Relaxed structures: HfZrN2

Films of HfZrN2 with (110) faces were cut to different thicknesses. Each has the bulk's composition, and bare surfaces. Indices refer to the conventional cell of the ordered crystal (P4/mmm). On the cubic axes of the simpler crystal in which Zr and Hf aren't told apart, (110) is of the type {100}. The in-plane lattice was held at the bulk's, and all atoms relaxed.

The (110) surface of HfZrN2 (P4/mmm), 6.9 Å film, relaxed in PBE (VASP):
12
Lattice="4.5711 0 0 0 4.5626 0 0 0 17.5699" pbc="T T F"
N 2.286 0 6.383
N 0 2.281 6.429
Hf 0 0 6.646
Zr 2.286 2.281 6.627
N 0 0 8.785
Zr 2.286 0 8.785
Hf 0 2.281 8.785
N 2.286 2.281 8.785
Hf 0 0 10.924
Zr 2.286 2.281 10.943
N 0 2.281 11.141
N 2.286 0 11.187
